Relaxed structures: Ag2InNiF8

One point defect at a time was put into Ag2InNiF8: F vacancy (next to 1 In); F vacancy (next to 1 In and 1 Ni). The perfect cell has 24 atoms. Its lattice was held, and the atoms relaxed.

Ag2InNiF8 (P2/m), spin-polarized, relaxed in r2SCAN+rVV10:
{"group": "P2/m", "cell": {"a": 5.145, "b": 6.417, "c": 5.163, "beta": 92.63}, "sites": [["Ag", "2i", 0, 0.2317, 0], ["F", "2m", 0.2381, 0, 0.2298], ["F", "2n", 0.2124, 0.5, 0.2053], ["F", "4o", 0.3237, 0.2415, 0.6693], ["In", "1h", 0.5, 0.5, 0.5], ["Ni", "1g", 0.5, 0, 0.5]]}

A neutral F vacancy (next to 1 In) in Ag2InNiF8 (P2/m), 24-atom cell, spin-polarized, relaxed in r2SCAN+rVV10:
23
Lattice="4.8335 0 5.2277 5.49 0 -5.0416 0.3282 6.4173 -5.1347" pbc="T T T"
Ni 8.208 6.416 -7.558
F 7.346 4.76 -6.646
F 4.595 3.209 -6.333
Ag 5.391 1.437 -5.134
Ag 5.391 4.981 -5.134
F 6.281 3.209 -3.879
F 6.398 0.11 -3.636
F 3.393 1.634 -3.633
F 3.393 4.783 -3.633
F 6.398 6.307 -3.636
F 8.749 4.835 -3.409
In 7.809 3.209 -2.455
In 2.975 3.209 -2.369
F 1.856 1.658 -1.604
F 7.082 1.561 -1.383
F 7.082 4.856 -1.383
F 4.165 0.148 -1.271
F 4.165 6.269 -1.271
F 4.607 3.209 -1.189
Ag 5.348 1.668 0.347
Ag 5.348 4.749 0.347
F 3.259 1.582 1.633
Ni 7.552 0.002 2.712

A neutral F vacancy (next to 1 In) in Ag2InNiF8 (P2/m), 24-atom cell, spin-polarized, relaxed in rVV10:
23
Lattice="4.9484 0 5.3582 5.4855 0 -5.0426 0.2685 6.5247 -5.2004" pbc="T T T"
Ni 8.197 6.517 -7.562
F 7.395 4.855 -6.574
F 4.628 3.262 -6.533
Ag 5.393 1.488 -5.134
Ag 5.393 5.037 -5.134
F 6.232 3.262 -3.714
F 3.402 1.662 -3.637
F 3.402 4.863 -3.637
F 6.419 0.075 -3.535
F 6.419 6.45 -3.535
F 8.744 4.953 -3.417
In 7.867 3.262 -2.398
In 3.026 3.262 -2.331
F 1.91 1.67 -1.532
F 4.2 0.103 -1.329
F 7.151 1.565 -1.29
F 7.151 4.96 -1.29
F 4.2 6.422 -1.329
F 4.633 3.262 -1.056
Ag 5.347 1.565 0.361
Ag 5.347 4.96 0.361
F 3.258 1.571 1.626
Ni 7.66 0.008 2.839

A neutral F vacancy (next to 1 In and 1 Ni) in Ag2InNiF8 (P2/m), 24-atom cell, spin-polarized, relaxed in r2SCAN+rVV10:
23
Lattice="4.8335 0 5.2277 5.49 0 -5.0416 0.3282 6.4173 -5.1347" pbc="T T T"
F 7.224 5.14 -6.635
F 4.672 3.183 -6.295
Ag 5.439 4.986 -4.993
Ag 5.374 1.469 -4.932
F 6.685 3.184 -4.133
F 9.02 4.986 -3.455
F 3.656 4.77 -3.357
F 3.42 1.674 -3.15
In 8.258 3.162 -2.75
Ni 7.935 6.267 -2.453
In 2.543 3.373 -2.338
F 7.131 1.678 -1.718
F 7.116 4.616 -1.694
F 3.826 0.05 -1.007
F 3.552 3.117 -0.621
Ag 5.427 1.619 -0.147
Ag 5.37 4.713 -0.107
F 1.193 0.024 1.141
F 6.146 0.049 1.522
F 3.554 1.397 1.568
F 5.742 3.119 1.75
Ni 2.496 0.047 2.539
F 3.779 0.028 3.956

A neutral F vacancy (next to 1 In and 1 Ni) in Ag2InNiF8 (P2/m), 24-atom cell, spin-polarized, relaxed in rVV10:
23
Lattice="4.9484 0 5.3582 5.4855 0 -5.0426 0.2685 6.5247 -5.2004" pbc="T T T"
F 7.241 5.188 -6.657
F 4.657 3.225 -6.368
Ag 5.417 1.495 -4.978
Ag 5.481 5.072 -5.025
F 6.717 3.227 -4.071
F 3.704 4.896 -3.41
F 9.035 5.059 -3.369
F 3.485 1.657 -3.217
In 8.228 3.218 -2.603
In 2.618 3.407 -2.419
Ni 7.968 6.388 -2.366
F 7.131 1.66 -1.588
F 7.11 4.722 -1.552
F 3.793 0.059 -0.965
F 3.667 3.18 -0.687
Ag 5.406 1.564 -0.016
Ag 5.346 4.875 0.018
F 1.239 0.026 1.209
F 6.205 0.064 1.703
F 3.582 1.447 1.65
F 5.934 3.194 1.737
Ni 2.548 0.046 2.607
F 3.838 0.03 4.023
